Relaxed structures from a DFT study of W on Ca's site in CaF2 (Fm-3m)

They can include metastable forms and reference structures, such as a clean host or a free molecule. Learned potentials proposed many of the starting structures, and made any amorphous part.

A periodic cell (Ca38F78W, charge +3, atomic moments summing to 1 μB), relaxed in r2SCAN:
117
Lattice="-8.1575 5.4383 8.1575 -8.1575 -8.1575 5.4383 8.1575 5.4383 8.1575" pbc="T T T"
Ca -2.85 -0.017 2.836
F -1.382 1.378 3.936
F 1.368 1.4 3.945
F -1.368 -1.377 3.971
F -4.064 -4.071 4.085
F -4.107 -1.378 4.119
F -4.114 1.363 4.118
Ca -5.386 -5.378 5.435
Ca 0.007 0.002 5.391
Ca -2.714 2.728 5.43
Ca 2.723 2.737 5.434
Ca -2.717 -2.726 5.476
Ca -5.466 -0.02 5.45
F -8.936 -6.613 6.456
F -1.356 1.356 6.71
F 1.354 1.361 6.714
F -6.801 -4.19 6.797
F -4.086 -4.066 6.797
F -6.825 -1.354 6.799
F -4.082 -1.355 6.795
F -1.341 -1.355 6.79
F -4.088 1.354 6.797
F -6.801 1.485 6.797
F -4.102 4.048 6.767
F -1.368 4.098 6.793
F 1.423 4.102 6.791
F 4.228 4.083 6.781
F -6.62 4.678 7.149
Ca -5.463 -2.69 8.142
Ca -2.715 0.013 8.117
Ca 0.002 2.752 8.09
Ca -8.157 0.043 8.173
Ca -5.386 2.669 8.161
Ca -8.174 -5.293 8.264
F -7.426 3.954 9.24
F 6.617 4.716 9.173
F 1.367 1.38 9.442
F -4.115 -4.076 9.476
F -9.52 -4.014 9.549
F -6.802 -4.019 9.542
F -9.512 -1.269 9.525
F -6.806 -1.31 9.516
F -4.105 -1.335 9.479
F -4.063 1.359 9.506
F -1.359 1.392 9.454
F -4.232 4.082 9.531
F -1.425 4.071 9.495
F 1.361 4.07 9.493
F 4.103 4.054 9.542
F -1.37 -1.336 9.602
F -6.771 1.415 9.563
F -9.521 1.526 9.554
Ca 0.014 0.119 10.745
Ca -2.844 -2.697 10.754
Ca -0.005 5.38 10.842
Ca -8.159 -2.659 10.909
Ca -10.886 0.021 10.89
Ca -5.439 0.01 10.886
Ca -2.732 2.703 10.866
Ca 2.712 2.715 10.866
Ca -8.137 2.592 11.021
Ca -5.313 5.459 10.997
F -6.772 4.077 12.146
F -12.379 -1.353 12.224
F -4.044 -1.333 12.211
F -1.363 1.206 12.199
F 1.381 1.321 12.194
F -4.083 1.377 12.241
F -1.359 3.996 12.232
F 1.349 4.04 12.234
F -1.368 6.734 12.203
F 1.352 6.744 12.209
F -9.574 -1.348 12.253
F -6.789 -1.349 12.26
F -9.516 1.328 12.308
F -6.786 1.334 12.317
F -4.051 4.066 12.262
F -4.046 6.814 12.285
F -1.472 -1.931 12.494
F 0.804 -1.208 12.54
Ca -0.021 8.013 13.482
Ca -10.911 -2.716 13.592
Ca -5.404 -2.715 13.598
W 0.003 -2.703 13.594
Ca -2.773 0.06 13.59
Ca -5.437 2.714 13.636
Ca -0.003 2.689 13.581
Ca -2.702 5.407 13.612
Ca -8.156 -0.033 13.665
F -14.832 -1.929 14.682
F -1.389 6.825 14.949
F -9.531 -1.377 14.962
F -6.739 -1.377 14.963
F -3.935 -1.353 14.974
F -12.268 -1.327 14.982
F -9.513 1.366 15.036
F -6.804 1.363 15.048
F -4.088 1.357 14.953
F -1.387 1.352 14.968
F -6.816 4.079 14.96
F -4.08 4.08 14.959
F -1.331 4.088 14.956
F -4.09 6.806 14.96
F -0.744 9.378 15.256
Ca -10.872 -0.002 16.32
Ca -5.433 -0.015 16.323
Ca -2.698 2.758 16.305
Ca -5.437 5.448 16.281
Ca -2.777 8.107 16.32
Ca -8.161 2.723 16.361
F -4.048 1.351 17.63
F -4.052 4.096 17.652
F -4.082 6.786 17.673
F -9.54 1.343 17.812
F -6.788 1.324 17.818
F -6.777 4.078 17.776
Ca -5.313 2.705 18.924

A periodic cell (Ca19F40W, charge +4), relaxed in HSE06:
60
Lattice="-2.7192 5.4383 8.1575 8.1575 5.4383 2.7192 -8.1575 5.4383 -2.7192" pbc="T T T"
W -8.12 5.441 -2.687
F -4.244 4.055 -1.283
F -4.279 6.811 -1.261
Ca -2.781 2.877 0.031
Ca 0.016 5.443 0.022
Ca -2.802 8.004 0.086
Ca -5.317 5.433 0.226
F -0.831 9.293 0.813
F 0.89 1.524 0.948
F -6.788 6.82 1.228
F 1.272 10.182 1.291
F 1.473 4.146 1.38
F 1.45 6.926 1.365
F -3.897 9.505 1.378
F -1.329 3.954 1.46
F -4.028 4.112 1.505
F -1.348 6.731 1.484
F -4.044 6.777 1.537
Ca 2.899 5.467 2.7
Ca -5.426 8.163 2.745
Ca 0.077 2.878 2.84
Ca 0.024 8.014 2.817
Ca -2.667 5.419 2.905
Ca -2.916 10.896 2.857
F -1.423 9.512 3.878
F -1.399 12.273 3.915
F 6.911 6.043 4
F 1.36 9.476 3.971
F 1.529 4.11 4.077
F 1.5 6.778 4.058
F 4.23 6.851 4.088
F -6.949 9.507 4.106
F -4.217 9.547 4.126
F -4.189 12.218 4.139
F -1.268 4.078 4.315
F -4.062 6.82 4.275
F -1.292 6.836 4.295
Ca 0.224 5.458 5.348
Ca -0.029 10.858 5.3
Ca -2.766 8.32 5.368
Ca -2.713 13.452 5.38
Ca 2.734 8.163 5.457
Ca -5.583 10.908 5.501
F -1.36 9.395 6.745
F 1.331 9.546 6.692
F -1.347 12.174 6.724
F 1.345 12.218 6.671
F 1.254 6.853 6.827
F -4.161 9.594 6.819
F -4.14 12.372 6.836
F -1.383 6.102 6.978
F 4.101 9.474 6.951
F -1.843 14.772 7.3
F -3.485 7.048 7.384
Ca 2.612 10.867 7.968
Ca 0.106 13.452 8.121
Ca 0.092 8.304 8.169
F 1.566 9.488 9.484
F 1.596 12.252 9.463
F 4.229 10.31 9.606

A periodic cell (Ca19F40W, charge +3, net moment 1 μB), relaxed in HSE06:
60
Lattice="-2.7192 5.4383 8.1575 8.1575 5.4383 2.7192 -8.1575 5.4383 -2.7192" pbc="T T T"
F -6.7 6.203 -1.61
F -4.258 4.073 -1.304
F -4.143 6.845 -1.294
Ca -2.766 2.791 0.029
Ca 0.001 5.439 0.001
Ca -2.738 8.095 0.026
Ca -5.327 5.463 0.146
F -0.79 1.545 1.016
F -1.54 10.157 0.993
F 0.713 9.368 1.06
F -6.801 6.833 1.233
F 1.425 3.962 1.349
F 1.419 6.746 1.357
F -1.348 6.922 1.44
F -4.049 9.458 1.365
F -4.041 4.082 1.461
F -1.356 4.148 1.453
F -4.034 6.774 1.464
Ca 2.84 5.417 2.682
Ca -5.438 8.148 2.721
Ca 0.007 2.848 2.799
Ca -2.698 5.454 2.849
Ca 0.06 8.005 2.831
Ca -2.875 10.847 2.776
F -1.387 9.481 3.89
F -1.423 12.226 3.89
F 1.381 9.501 3.952
F 1.427 4.103 4.055
F 1.488 6.763 4.084
F 4.226 6.805 4.067
F -6.827 9.459 4.077
F -4.145 9.54 4.107
F -4.204 12.202 4.078
F -4.074 6.833 4.206
F -1.331 4.044 4.269
F -1.294 6.787 4.27
F -9.344 10.141 4.439
Ca -0.019 10.891 5.31
Ca -2.777 13.445 5.33
Ca 0.156 5.41 5.386
Ca 2.721 8.168 5.439
Ca -2.725 8.283 5.363
Ca -5.557 10.855 5.479
F 1.324 9.521 6.698
F -1.361 9.585 6.707
F 1.317 12.211 6.696
F -1.37 12.359 6.72
F 1.216 6.805 6.813
F -4.142 9.402 6.812
F -4.136 12.186 6.803
F 4.059 9.501 6.924
F -4.168 6.22 7.042
F -1.912 6.976 7.137
F -3.448 14.815 7.09
Ca 2.612 10.901 8.015
Ca 0.05 8.229 8.131
Ca 0.021 13.532 8.133
W -2.719 5.462 8.155
F 1.539 9.513 9.464
F 1.426 12.282 9.455

A periodic cell (Ca19F40W, charge +2, net moment 2 μB), relaxed in HSE06:
60
Lattice="-2.7192 5.4383 8.1575 8.1575 5.4383 2.7192 -8.1575 5.4383 -2.7192" pbc="T T T"
F -6.954 6.648 -1.513
F -4.162 4.069 -1.334
F -4.162 6.81 -1.333
W 0.002 0.001 0.001
Ca -2.75 2.765 0.017
Ca 0.001 5.439 0.001
Ca -2.75 8.113 0.016
Ca -5.413 5.439 0.051
F -1.206 9.669 1.202
F 1.201 9.668 1.207
F -6.795 6.812 1.288
F -1.353 4.047 1.398
F 1.398 4.046 1.354
F -4.068 4.092 1.401
F -4.068 6.787 1.402
F -1.353 6.833 1.398
F 1.399 6.832 1.354
F -4.006 9.504 1.362
Ca 2.78 5.439 2.714
Ca -5.438 8.158 2.72
Ca -2.769 10.878 2.744
Ca 0.017 2.765 2.752
Ca -2.713 5.439 2.78
Ca 0.017 8.113 2.752
F 6.954 6.649 3.922
F -1.384 9.507 3.995
F 1.362 9.504 4.008
F -1.384 12.247 3.995
F 1.401 4.092 4.07
F 1.402 6.786 4.07
F 4.152 6.812 4.081
F -6.868 9.504 4.078
F -4.119 9.53 4.089
F -4.119 12.225 4.089
F -1.333 4.069 4.164
F -4.079 6.813 4.151
F -1.333 6.809 4.163
F -9.67 9.669 4.237
Ca 0.052 5.439 5.415
Ca -2.734 8.204 5.407
Ca 2.72 8.158 5.439
Ca -5.497 10.878 5.445
Ca -0.004 10.878 5.379
Ca -2.734 13.551 5.406
F 1.288 6.812 6.797
F -4.116 9.484 6.804
F -1.364 9.485 6.761
F 1.351 9.53 6.758
F 1.351 12.225 6.758
F -4.115 12.27 6.805
F -1.365 12.27 6.761
F 4.078 9.504 6.87
F -3.92 6.648 6.953
F -1.514 6.649 6.956
Ca 0.033 8.203 8.143
Ca 2.696 10.877 8.107
Ca 0.033 13.552 8.143
F 1.445 9.507 9.492
F 1.445 12.248 9.492
F 4.239 9.668 9.671

A periodic cell (Ca19F40W, charge +1, net moment 3 μB), relaxed in HSE06:
60
Lattice="-2.7192 5.4383 8.1575 8.1575 5.4383 2.7192 -8.1575 5.4383 -2.7192" pbc="T T T"
F -6.905 6.546 -1.456
F -4.147 6.807 -1.35
Ca -2.732 2.758 -0.039
Ca -5.418 5.374 0.038
Ca -0.002 5.437 0.004
Ca -2.748 8.132 0.014
W -0.002 10.876 0.004
F -1.13 9.615 1.248
F -6.806 6.794 1.3
F -4.077 6.787 1.342
F -1.349 4.042 1.401
F 1.384 3.957 1.361
F -4.067 4.074 1.397
F 1.339 6.669 1.367
F -1.37 6.831 1.396
F 4.017 6.784 1.377
F -3.999 9.507 1.368
F 1.542 9.296 1.56
Ca 0.01 2.727 2.739
Ca -2.713 5.443 2.745
Ca 2.754 5.415 2.726
Ca -5.45 8.146 2.703
Ca -2.748 10.882 2.729
Ca 0.056 8.108 2.767
F 6.91 6.694 3.852
F -4.07 6.807 3.999
F -1.389 9.519 4.003
F -1.386 12.249 3.994
F 1.377 4.074 4.07
F 1.41 6.769 4.103
F 4.147 6.808 4.094
F -6.87 9.507 4.072
F -4.133 9.544 4.062
F -4.1 12.238 4.095
F -1.337 4.065 4.171
F -1.334 6.796 4.163
F 1.347 9.505 4.165
F -9.634 9.617 4.313
Ca 0.026 5.433 5.437
Ca -2.779 8.206 5.399
Ca -5.477 10.898 5.44
Ca -0.01 10.871 5.42
Ca -2.732 13.586 5.426
Ca 2.727 8.168 5.462
F -4.268 7.022 6.602
F 1.275 6.808 6.797
F -6.741 9.528 6.789
F -1.353 9.48 6.769
F 1.354 9.528 6.823
F -4.063 9.648 6.799
F 1.345 12.24 6.769
F -1.373 12.27 6.765
F -4.107 12.359 6.805
F -1.593 6.696 6.917
F 4.083 9.518 6.866
Ca 2.696 10.94 8.128
Ca 0.025 8.183 8.152
Ca 0.009 13.555 8.205
F 1.424 9.506 9.515
F 4.181 9.77 9.622

A periodic cell (Ca19F40W), relaxed in HSE06:
60
Lattice="-2.7192 5.4383 8.1575 8.1575 5.4383 2.7192 -8.1575 5.4383 -2.7192" pbc="T T T"
F -4.101 4.074 -1.356
F -6.846 6.765 -1.396
F -4.101 6.803 -1.356
Ca -2.72 2.704 0
Ca -5.458 5.439 -0.019
Ca -0.014 5.439 0
Ca -2.719 8.174 0.001
F -6.805 6.799 1.345
F -1.338 9.552 1.326
F 1.311 9.552 1.323
F -4.09 4.078 1.363
F -1.372 4.073 1.365
F 1.353 4.073 1.358
F -4.09 6.799 1.363
F -1.372 6.805 1.365
F 1.353 6.805 1.359
F -4.077 9.516 1.364
Ca -0.013 2.705 2.706
Ca -2.734 5.439 2.724
Ca 2.714 5.439 2.724
W 8.14 5.44 2.721
Ca -5.451 8.161 2.72
Ca -0.014 8.173 2.705
Ca -2.717 10.877 2.712
F 6.819 6.765 4.046
F -1.369 4.075 4.089
F 1.35 4.077 4.073
F -4.097 6.798 4.092
F -1.369 6.802 4.089
F 1.35 6.801 4.073
F 4.081 6.8 4.084
F -6.827 9.515 4.075
F -4.095 9.517 4.084
F -1.376 9.513 4.071
F 1.352 9.517 4.064
F -9.566 9.553 4.113
F -4.094 12.237 4.083
F -1.376 12.242 4.071
Ca -0.023 5.438 5.445
Ca 2.706 8.155 5.44
Ca -5.46 10.877 5.435
Ca -0.011 10.877 5.432
Ca -2.735 8.143 5.451
Ca -2.735 13.611 5.452
F -4.058 6.765 6.832
F -1.408 6.763 6.831
F 1.331 6.799 6.793
F -4.098 9.512 6.799
F -1.373 9.511 6.793
F 1.343 9.517 6.793
F 4.061 9.517 6.811
F -4.098 12.242 6.799
F -1.373 12.243 6.792
F 1.344 12.237 6.794
Ca -0.024 8.141 8.156
Ca 2.713 10.876 8.175
Ca -0.025 13.612 8.156
F 1.354 9.514 9.514
F 1.354 12.24 9.513
F 4.1 9.551 9.552

A periodic cell (Ca19F40W, charge +4), relaxed in DD-RSH-CAM:
60
Lattice="-2.7192 5.4383 8.1575 8.1575 5.4383 2.7192 -8.1575 5.4383 -2.7192" pbc="T T T"
W -8.128 5.441 -2.693
F -4.242 4.058 -1.285
F -4.272 6.807 -1.26
Ca -2.791 2.88 0.03
Ca 0.017 5.444 0.023
Ca -2.808 8 0.086
Ca -5.316 5.428 0.227
F -0.821 9.319 0.803
F 0.853 1.52 0.918
F -6.785 6.821 1.226
F 1.247 10.219 1.29
F 1.474 4.141 1.383
F 1.45 6.928 1.369
F -3.899 9.504 1.38
F -1.331 3.955 1.458
F -4.031 4.11 1.499
F -1.348 6.739 1.483
F -4.047 6.775 1.53
Ca 2.893 5.466 2.71
Ca -5.424 8.162 2.744
Ca 0.079 2.885 2.848
Ca 0.024 8.008 2.83
Ca -2.674 5.419 2.9
Ca -2.913 10.899 2.853
F -1.422 9.516 3.888
F -1.395 12.269 3.921
F 6.909 6.036 3.973
F 1.362 9.476 3.974
F 1.523 4.111 4.084
F 1.494 6.778 4.066
F 4.224 6.851 4.089
F -6.946 9.505 4.105
F -4.21 9.55 4.12
F -4.18 12.218 4.135
F -1.267 4.08 4.309
F -4.062 6.821 4.27
F -1.293 6.832 4.29
Ca -0.016 10.858 5.306
Ca 0.222 5.46 5.351
Ca -2.766 8.324 5.359
Ca -2.711 13.45 5.373
Ca 2.735 8.163 5.46
Ca -5.577 10.907 5.491
F -1.357 9.395 6.746
F 1.339 9.545 6.701
F -1.343 12.18 6.725
F 1.354 12.215 6.676
F 1.257 6.851 6.828
F -4.159 9.586 6.818
F -4.138 12.37 6.833
F 4.103 9.475 6.946
F -1.394 6.078 6.992
F -1.857 14.784 7.334
F -3.477 7.02 7.379
Ca 2.619 10.864 7.971
Ca 0.117 13.444 8.12
Ca 0.104 8.31 8.17
F 1.56 9.491 9.487
F 1.587 12.248 9.463
F 4.245 10.311 9.613

A periodic cell (Ca19F40W, charge +3, net moment 1 μB), relaxed in DD-RSH-CAM:
60
Lattice="-2.7192 5.4383 8.1575 8.1575 5.4383 2.7192 -8.1575 5.4383 -2.7192" pbc="T T T"
F -6.705 6.177 -1.624
F -4.249 4.076 -1.305
F -4.142 6.843 -1.296
Ca -2.777 2.796 0.03
Ca 0.001 5.442 0.001
Ca -2.746 8.093 0.028
Ca -5.327 5.465 0.143
F -0.767 1.534 1.001
F 0.692 9.373 1.047
F -1.533 10.176 0.983
F -6.801 6.833 1.234
F 1.423 3.961 1.352
F 1.419 6.749 1.359
F -1.351 6.922 1.44
F -4.049 9.462 1.367
F -4.044 4.086 1.458
F -1.357 4.144 1.451
F -4.039 6.776 1.461
Ca 2.835 5.417 2.688
Ca -5.437 8.149 2.72
Ca 0.001 2.847 2.803
Ca -2.703 5.456 2.848
Ca 0.062 8.006 2.829
Ca -2.872 10.844 2.776
F -1.385 9.482 3.897
F -1.427 12.226 3.896
F 1.383 9.501 3.954
F 1.423 4.101 4.058
F 1.484 6.764 4.086
F 4.224 6.805 4.07
F -6.826 9.462 4.075
F -4.141 9.539 4.104
F -4.201 12.203 4.075
F -4.074 6.833 4.206
F -1.333 4.045 4.262
F -1.29 6.788 4.263
F -9.349 10.162 4.451
Ca -0.014 10.894 5.311
Ca -2.778 13.446 5.331
Ca 0.154 5.406 5.386
Ca 2.721 8.17 5.439
Ca -2.719 8.284 5.358
Ca -5.552 10.856 5.473
F 1.327 9.524 6.701
F -1.36 9.582 6.709
F 1.322 12.214 6.699
F -1.366 12.359 6.72
F 1.217 6.804 6.809
F -4.14 9.4 6.808
F -4.136 12.188 6.801
F 4.058 9.501 6.923
F -4.164 6.192 7.059
F -3.424 14.818 7.105
F -1.938 6.967 7.153
Ca 2.611 10.903 8.017
Ca 0.06 8.235 8.129
Ca 0.029 13.53 8.132
W -2.719 5.453 8.156
F 1.531 9.515 9.465
F 1.425 12.28 9.456

A periodic cell (Ca19F40W, charge +2, net moment 2 μB), relaxed in DD-RSH-CAM:
60
Lattice="-2.7192 5.4383 8.1575 8.1575 5.4383 2.7192 -8.1575 5.4383 -2.7192" pbc="T T T"
W -8.154 5.439 -2.717
F -6.967 6.637 -1.523
F -4.16 4.07 -1.334
F -4.16 6.808 -1.334
Ca -2.754 2.764 0.017
Ca 0.001 5.439 0.001
Ca -2.754 8.114 0.016
Ca -5.412 5.439 0.051
F -1.196 9.681 1.189
F 1.189 9.679 1.197
F -6.796 6.811 1.287
F -1.351 4.043 1.397
F 1.397 4.043 1.353
F -4.069 4.09 1.399
F -4.069 6.788 1.399
F -1.352 6.835 1.397
F 1.398 6.834 1.353
F -4.005 9.506 1.361
Ca 2.775 5.439 2.718
Ca -5.438 8.158 2.72
Ca -2.769 10.878 2.746
Ca 0.016 2.764 2.756
Ca -2.716 5.439 2.774
Ca 0.017 8.115 2.755
F 6.963 6.637 3.908
F -1.383 9.509 3.996
F 1.362 9.506 4.007
F -1.384 12.246 3.996
F 1.399 4.09 4.07
F 1.399 6.788 4.071
F 4.153 6.81 4.08
F -6.869 9.506 4.079
F -4.117 9.528 4.088
F -4.117 12.227 4.088
F -1.334 4.071 4.162
F -4.078 6.811 4.152
F -1.334 6.808 4.162
F -9.681 9.68 4.25
Ca 0.052 5.439 5.414
Ca -2.733 8.203 5.403
Ca 2.72 8.158 5.439
Ca -5.493 10.878 5.441
Ca -0.001 10.878 5.384
Ca -2.733 13.552 5.403
F 1.288 6.811 6.798
F -4.115 9.481 6.805
F -1.365 9.482 6.762
F 1.351 9.528 6.76
F 1.351 12.227 6.76
F -4.115 12.274 6.806
F -1.365 12.273 6.762
F 4.079 9.506 6.872
F -3.907 6.636 6.963
F -1.524 6.637 6.969
Ca 0.037 8.201 8.143
Ca 2.694 10.877 8.107
Ca 0.036 13.554 8.143
F 1.444 9.509 9.493
F 1.444 12.246 9.492
F 4.251 9.68 9.682

A periodic cell (Ca19F40W, charge +1, net moment 3 μB), relaxed in DD-RSH-CAM:
60
Lattice="-2.7192 5.4383 8.1575 8.1575 5.4383 2.7192 -8.1575 5.4383 -2.7192" pbc="T T T"
F -6.908 6.52 -1.454
F -4.144 6.807 -1.353
Ca -2.736 2.76 -0.043
Ca -5.418 5.37 0.039
Ca -0.002 5.437 0.004
Ca -2.752 8.129 0.013
F -1.11 9.617 1.246
F -6.809 6.796 1.304
F -4.079 6.788 1.34
F 1.384 3.947 1.362
F -1.349 4.043 1.404
F -4.068 4.074 1.397
F 1.336 6.663 1.364
F -1.373 6.831 1.394
F 4.014 6.781 1.378
F -3.996 9.507 1.367
F 1.553 9.281 1.572
Ca 0.01 2.729 2.742
Ca -2.716 5.444 2.743
Ca 2.751 5.419 2.725
W 8.154 5.439 2.722
Ca -5.448 8.145 2.707
Ca -2.753 10.881 2.733
Ca 0.059 8.106 2.768
F 6.911 6.696 3.83
F -4.067 6.806 3.996
F -1.39 9.52 4.005
F -1.388 12.25 3.989
F 1.379 4.073 4.07
F 1.409 6.769 4.103
F 4.148 6.805 4.095
F -6.871 9.51 4.07
F -4.131 9.544 4.063
F -4.102 12.24 4.095
F -1.335 4.064 4.176
F -1.333 6.794 4.161
F 1.344 9.506 4.169
F -9.635 9.617 4.336
Ca 0.03 5.434 5.432
Ca -2.782 8.207 5.398
Ca -5.474 10.895 5.44
Ca -0.007 10.87 5.423
Ca -2.733 13.585 5.423
Ca 2.726 8.168 5.459
F -4.278 7.034 6.592
F 1.272 6.807 6.798
F -6.738 9.532 6.788
F -1.35 9.482 6.771
F 1.356 9.527 6.825
F -4.059 9.652 6.801
F 1.345 12.24 6.769
F -1.374 12.27 6.762
F -4.107 12.367 6.804
F -1.612 6.695 6.919
F 4.085 9.517 6.862
Ca 2.696 10.944 8.127
Ca 0.029 8.185 8.152
Ca 0.014 13.554 8.208
F 1.421 9.506 9.518
F 4.184 9.793 9.619

A periodic cell (Ca19F40W), relaxed in DD-RSH-CAM:
60
Lattice="-2.7192 5.4383 8.1575 8.1575 5.4383 2.7192 -8.1575 5.4383 -2.7192" pbc="T T T"
F -4.102 4.075 -1.359
F -6.848 6.759 -1.4
F -4.103 6.802 -1.36
Ca -2.716 2.704 0.004
Ca -5.464 5.438 -0.012
Ca -0.011 5.438 0
Ca -2.716 8.174 0.004
F -6.81 6.8 1.345
F -1.331 9.556 1.322
F 1.309 9.556 1.319
F -4.087 4.077 1.359
F -1.37 4.072 1.366
F 1.351 4.071 1.359
F -4.087 6.8 1.36
F -1.37 6.806 1.366
F 1.351 6.807 1.358
F 4.076 6.803 1.358
F -4.079 9.518 1.363
Ca -0.009 2.703 2.703
Ca -2.737 5.438 2.724
Ca 2.707 5.439 2.718
W 8.149 5.437 2.717
Ca -5.452 8.152 2.717
Ca -0.008 8.175 2.704
Ca -2.713 10.878 2.709
F 6.827 6.758 4.04
F -1.37 4.074 4.086
F 1.349 4.08 4.08
F -4.093 6.801 4.094
F -1.371 6.805 4.086
F 1.349 6.798 4.08
F 4.079 6.797 4.081
F -6.824 9.519 4.075
F -4.095 9.515 4.079
F -1.375 9.513 4.068
F 1.347 9.516 4.065
F -9.571 9.555 4.117
F -4.095 12.239 4.08
F -1.375 12.241 4.068
Ca -0.039 5.439 5.449
Ca 2.707 8.164 5.435
Ca -5.451 10.877 5.438
Ca -0.009 10.877 5.436
Ca -2.733 8.141 5.456
Ca -2.732 13.614 5.454
F -4.055 6.759 6.84
F -1.414 6.76 6.837
F 1.333 6.798 6.795
F -4.098 9.509 6.8
F -1.375 9.511 6.79
F 1.344 9.513 6.798
F 4.063 9.515 6.814
F -4.098 12.246 6.8
F -1.376 12.244 6.791
F 1.343 12.24 6.798
Ca -0.034 8.144 8.154
Ca 2.716 10.878 8.171
Ca -0.032 13.611 8.154
F 1.358 9.512 9.515
F 4.102 9.556 9.558

A periodic cell (Ca19F40W, charge +3, atomic moments summing to 1 μB), relaxed in r2SCAN:
60
Lattice="-2.7192 5.4383 8.1575 8.1575 5.4383 2.7192 -8.1575 5.4383 -2.7192" pbc="T T T"
F -4.145 4.035 -1.304
F -4.248 6.804 -1.312
Ca -2.731 2.775 0.021
Ca -0.001 5.438 -0.001
Ca -2.763 8.093 0.025
W 0 10.853 0.003
Ca -5.325 5.415 0.141
F -0.817 9.334 1.022
F 0.74 1.5 1.069
F 1.455 10.077 1.114
F -6.779 6.812 1.241
F 1.412 6.9 1.347
F -3.948 9.513 1.343
F -1.346 3.969 1.432
F 1.411 4.124 1.357
F -1.36 6.738 1.442
F -4.028 4.096 1.459
F -4.039 6.798 1.459
Ca 2.831 5.461 2.679
Ca -5.44 8.151 2.718
Ca 0.058 2.87 2.828
Ca -2.7 5.424 2.84
Ca 0.008 8.032 2.796
Ca -2.876 10.905 2.772
F 6.616 6.184 3.713
F -1.414 9.529 3.888
F -1.379 12.265 3.89
F 1.433 6.778 4.049
F 1.355 9.486 3.958
F 1.486 4.116 4.079
F 4.109 6.857 4.079
F -6.933 9.512 4.092
F -4.208 9.555 4.075
F -4.154 12.215 4.103
F -4.1 6.812 4.197
F -1.308 4.09 4.268
F -1.341 6.828 4.267
Ca -2.779 8.31 5.326
Ca -0.022 10.862 5.316
Ca 0.157 5.468 5.381
Ca 2.719 8.169 5.436
Ca -2.729 13.467 5.358
Ca -5.553 10.899 5.475
F -1.375 9.406 6.724
F 1.306 9.533 6.695
F -1.362 12.175 6.713
F 1.317 12.236 6.697
F 1.33 6.856 6.793
F -4.133 9.564 6.797
F -4.133 12.34 6.808
F 4.081 9.485 6.919
F -3.442 6.948 7.095
F -1.919 14.764 7.141
F -1.17 6.167 7.171
Ca 2.602 10.853 8.013
Ca 0.01 8.211 8.133
Ca 0.04 13.531 8.131
F 1.423 9.472 9.459
F 1.527 12.242 9.467
F 3.974 10.095 9.768
